Relaxed structures: RuNi3Si4

Biaxial strain was applied to RuNi3Si4 in the (001) plane. Positive strain is tensile. Indices refer to the conventional cell of the ordered crystal (Pm). The atoms and the rest of the lattice relaxed, so that the only stress is the imposed one.

RuNi3Si4 (Pm), -0.5% biaxial strain in the (001) plane, relaxed in PBE:
{"group": "Pm", "cell": {"a": 5.42, "b": 3.053, "c": 6.058, "beta": 90.15}, "sites": [["Ni", "1a", 0.0042, 0, 0.8112], ["Ni", "1b", 0.4985, 0.5, 0.3006], ["Ni", "1b", 0.9933, 0.5, 0.1951], ["Ru", "1a", 0.5037, 0, 0.6904], ["Si", "1a", 0.1841, 0, 0.4278], ["Si", "1a", 0.683, 0, 0.0666], ["Si", "1b", 0.3122, 0.5, 0.9466], ["Si", "1b", 0.8208, 0.5, 0.5617]]}

RuNi3Si4 (Pm), +0.5% biaxial strain in the (001) plane, relaxed in PBE:
{"group": "Pm", "cell": {"a": 5.475, "b": 3.084, "c": 6.008, "beta": 90.14}, "sites": [["Ni", "1a", 0.0044, 0, 0.8119], ["Ni", "1b", 0.4986, 0.5, 0.3007], ["Ni", "1b", 0.9933, 0.5, 0.1947], ["Ru", "1a", 0.504, 0, 0.6893], ["Si", "1a", 0.1838, 0, 0.4268], ["Si", "1a", 0.6826, 0, 0.0678], ["Si", "1b", 0.3125, 0.5, 0.9456], ["Si", "1b", 0.8207, 0.5, 0.5632]]}

RuNi3Si4 (Pm), +1% biaxial strain in the (001) plane, relaxed in PBE:
{"group": "Pm", "cell": {"a": 5.502, "b": 3.099, "c": 5.983, "beta": 90.13}, "sites": [["Ni", "1a", 0.0045, 0, 0.8122], ["Ni", "1b", 0.4987, 0.5, 0.3007], ["Ni", "1b", 0.9934, 0.5, 0.1945], ["Ru", "1a", 0.5041, 0, 0.6888], ["Si", "1a", 0.1837, 0, 0.4264], ["Si", "1a", 0.6824, 0, 0.0685], ["Si", "1b", 0.3127, 0.5, 0.945], ["Si", "1b", 0.8206, 0.5, 0.5639]]}

RuNi3Si4 (Pm), +1% biaxial strain in the (001) plane, other dimensions held, relaxed in PBE:
{"group": "Pm", "cell": {"a": 5.502, "b": 3.099, "c": 6.033, "beta": 90.14}, "sites": [["Ni", "1a", 0.004, 0, 0.8116], ["Ni", "1b", 0.4991, 0.5, 0.3002], ["Ni", "1b", 0.994, 0.5, 0.1954], ["Ru", "1a", 0.5036, 0, 0.6894], ["Si", "1a", 0.1842, 0, 0.4271], ["Si", "1a", 0.6828, 0, 0.0677], ["Si", "1b", 0.3124, 0.5, 0.9452], ["Si", "1b", 0.8198, 0.5, 0.5635]]}
